Relaxed structures: CaLa6Te8

One point defect at a time was put into CaLa6Te8: Te vacancy (5-fold site); La vacancy. The perfect cell has 30 atoms. Its lattice was held, and the atoms relaxed.

CaLa6Te8 (I4/mmm), relaxed in r2SCAN:
{"group": "I4/mmm", "cell": {"a": 9.155, "c": 12.947}, "sites": [["Ca", "2a", 0, 0, 0], ["La", "4c", 0, 0.5, 0], ["La", "8f", 0.25, 0.25, 0.25], ["Te", "4d", 0, 0.5, 0.25], ["Te", "4e", 0, 0, 0.2482], ["Te", "8h", 0.2481, 0.2481, 0]]}

CaLa6Te8 (started in I4/mmm), relaxed in PBEsol:
{"group": "Fm-3m", "cell": {"a": 12.739}, "sites": [["Ca", "4a", 0, 0, 0], ["La", "24d", 0, 0.25, 0.25], ["Te", "8c", 0.25, 0.25, 0.25], ["Te", "24e", 0, 0, 0.2501]]}

A neutral Te vacancy (5-fold site) in CaLa6Te8 (I4/mmm), 30-atom cell, relaxed in r2SCAN:
{"group": "P4mm", "cell": {"a": 9.155, "c": 12.947}, "sites": [["Ca", "1a", 0, 0, 0.9888], ["Ca", "1b", 0.5, 0.5, 0.5019], ["La", "2c", 0, 0.5, 0.5011], ["La", "2c", 0, 0.5, 0.9997], ["La", "4d", 0.2498, 0.2498, 0.2501], ["La", "4d", 0.2521, 0.2521, 0.7511], ["Te", "1a", 0, 0, 0.2415], ["Te", "1b", 0.5, 0.5, 0.2541], ["Te", "1b", 0.5, 0.5, 0.7501], ["Te", "2c", 0, 0.5, 0.2504], ["Te", "2c", 0, 0.5, 0.7504], ["Te", "4d", 0.2488, 0.2488, 0.0003], ["Te", "4d", 0.2507, 0.2507, 0.5012]]}

A neutral Te vacancy (5-fold site) in CaLa6Te8 (I4/mmm), 30-atom cell, relaxed in PBEsol:
{"group": "P4mm", "cell": {"a": 9.008, "c": 12.739}, "sites": [["Ca", "1a", 0, 0, 0.9927], ["Ca", "1b", 0.5, 0.5, 0.5013], ["La", "2c", 0, 0.5, 0.5012], ["La", "2c", 0, 0.5, 0.9993], ["La", "4d", 0.25, 0.25, 0.25], ["La", "4d", 0.253, 0.253, 0.7505], ["Te", "1a", 0, 0, 0.2441], ["Te", "1b", 0.5, 0.5, 0.2521], ["Te", "1b", 0.5, 0.5, 0.752], ["Te", "2c", 0, 0.5, 0.2502], ["Te", "2c", 0, 0.5, 0.7503], ["Te", "4d", 0.2491, 0.2491, 0.501], ["Te", "4d", 0.2506, 0.2506, 0.9999]]}

A neutral La vacancy in CaLa6Te8 (I4/mmm), 30-atom cell, relaxed in r2SCAN:
{"group": "Pmmm", "cell": {"a": 9.155, "b": 9.155, "c": 12.947}, "sites": [["Ca", "1a", 0, 0, 0], ["Ca", "1h", 0.5, 0.5, 0.5], ["La", "8A", 0.2513, 0.2487, 0.2453], ["La", "1d", 0.5, 0, 0.5], ["La", "1e", 0, 0.5, 0], ["La", "1g", 0, 0.5, 0.5], ["Te", "2q", 0, 0, 0.2507], ["Te", "2r", 0, 0.5, 0.2498], ["Te", "2s", 0.5, 0, 0.2457], ["Te", "2t", 0.5, 0.5, 0.2523], ["Te", "4y", 0.2468, 0.2467, 0], ["Te", "4z", 0.2524, 0.2515, 0.5]]}

A neutral La vacancy in CaLa6Te8 (I4/mmm), 30-atom cell, relaxed in PBEsol:
{"group": "Pmmm", "cell": {"a": 9.008, "b": 9.008, "c": 12.739}, "sites": [["Ca", "1a", 0, 0, 0], ["Ca", "1h", 0.5, 0.5, 0.5], ["La", "8A", 0.2511, 0.2488, 0.2459], ["La", "1d", 0.5, 0, 0.5], ["La", "1e", 0, 0.5, 0], ["La", "1g", 0, 0.5, 0.5], ["Te", "2q", 0, 0, 0.2528], ["Te", "2r", 0, 0.5, 0.2496], ["Te", "2s", 0.5, 0, 0.2436], ["Te", "2t", 0.5, 0.5, 0.2505], ["Te", "4y", 0.2498, 0.2466, 0], ["Te", "4z", 0.2506, 0.2496, 0.5]]}
